Monoclinic Si5C2Sn3 from first principles

The starting structure is that of Sn (Fd-3m), with 1/2 of the Sn replaced by Si and 1/5 of the Sn replaced by C in one ordered arrangement.

Structure relaxed by r2SCAN in the program VASP. Relaxed separately: PBEsol (VASP) and the machine-learned potential SevenNet-0.

Computing times, on virtual CPUs of a shared Intel Xeon server
Method | k-points | One run
r2SCAN (VASP) | 9×9×9 | 3.8 min on 8 CPUs
PBEsol (VASP) | 9×9×9 | 3.3 min on 4 CPUs
SevenNet-0 | n/a | under 1 s on 1 CPU
One run is the wall time to compute the 10-atom cell from scratch, at fixed geometry with those k-points, plus any analysis of its bands, orbitals and charges, which differs between methods.

The formation energy's elemental references include diamond-cubic C. The density of states is a broadened average over interpolated bands, and can be 20% or more from the value at the Fermi level itself.

Method | Formation energy (eV/atom) | Volume per atom (Å³) | Bulk modulus (GPa) | Density of states at E_F (states/eV per atom)
r2SCAN | 0.367 | 18.79 | n/a | 0.18
PBEsol | 0.318 | 18.53 | n/a | 0.19
SevenNet-0 | 0.311 | 20.25 | 68 | n/a

It has no band gap in r2SCAN, and the states at the Fermi level are mainly Sn p and Si p.

At 0 K, SevenNet-0 finds it unstable, with imaginary vibration in a supercell of 40 atoms (down to 38i cm⁻¹). In r2SCAN it is unstable against its elements.

The crystal is monoclinic (Cm). Its primitive cell in POSCAR format:
Si5C2Sn3
1.0
-3.3127 0 0
1.6563 -3.7716 5.7043
1.6563 6.2481 5.5902
C Si Sn
2 5 3
Direct
0.356 0.8684 0.8436
0.6233 0.6446 0.6021
0.0446 0.5684 0.5207
0.9944 0.7429 0.2459
0.3914 0.7307 0.0521
0.7832 0.8387 0.7276
0.8777 0.2015 0.5539
0.2131 0.0898 0.3364
0.2046 0.3557 0.0536
0.5116 0.2092 0.814